FeCoSi (P3m1)

This crystal was built from FeCoAl (P3m1) by replacing Al by In, then replacing In by Si.

Method
Structure relaxed by PBEsol in the program VASP. Also run on that structure: r2SCAN (GPAW) and SOGGA11 (VASP). Relaxed separately: the machine-learned potential PET-OMat-S.

Computing times, on virtual CPUs of a shared Intel Xeon server
Method | k-points | One run
PBEsol (VASP) | 11×11×7 | not given
SOGGA11 (VASP) | 11×11×7 | not given
r2SCAN (GPAW) | 11×11×7 | 5 min on 8 CPUs
PET-OMat-S | n/a | under 1 s on 1 CPU
PBEsol+DMFT (w2dynamics) | 16×16×10 | not given
One run is the wall time to compute the 6-atom cell from scratch, at fixed geometry with those k-points, plus any analysis of its bands, orbitals and charges, which differs between methods. DMFT's k-points and times are for primitive cells, which can have fewer atoms, and one run covers its bands and all the iterations of its loop.

SOGGA11 is a GGA of the Minnesota family, which keeps the gradient expansion to second order and was otherwise fitted to molecules. The density of states is a broadened average over interpolated bands, and can be 20% or more from the value at the Fermi level itself. Bulk FeCoSi was computed with parallel spins. At its relaxed geometry under PBEsol, one antiparallel start ends about 30 meV per magnetic atom higher, and no other order was tried.

Structure
Trigonal, P3m1 (No. 156), with a = 3.901 Å, c = 4.813 Å
Si 1b (1/3, 2/3, 0.679), 1c (2/3, 1/3, 0.312)
Fe 1a (0, 0, 0.002), 1b (1/3, 2/3, 0.175)
Co 1a (0, 0, 0.501), 1c (2/3, 1/3, 0.814)

Properties
Property | Method and value
Formation energy (eV/atom) | PBEsol gives −0.487, PET-OMat-S gives −0.415
Spin moment per atom (μB) | PBEsol gives 0.94, r2SCAN gives 1.00, SOGGA11 gives 0.90
Volume per atom (Å³) | PBEsol gives 10.57, PET-OMat-S gives 10.94
Bulk modulus (GPa) | PET-OMat-S gives 199
Density of states at E_F (states/eV per atom) | PBEsol gives 0.68, r2SCAN gives 0.23, SOGGA11 gives 0.84

It has no band gap in PBEsol, and the states at the Fermi level are mainly Fe d and Co d. Dynamical mean-field theory (PBEsol+DMFT in w2dynamics; U = 7.3 eV and J = 0.88 eV on Co d; U = 6.6 eV and J = 0.82 eV on Fe d) describes the paramagnet at 600 K. Such results depend on U and J. The paramagnet is a bad metal, in which d electrons of Fe scatter too strongly to form quasiparticles, so it has no mass enhancement. It has unscreened d moments of up to 2.4 μB.

Experiment
A sample of this composition has been made, with a cell that fits Pnma (Landrum et al., 1998).

Stability
At 0 K, PET-OMat-S finds no imaginary vibration in a supercell of 48 atoms.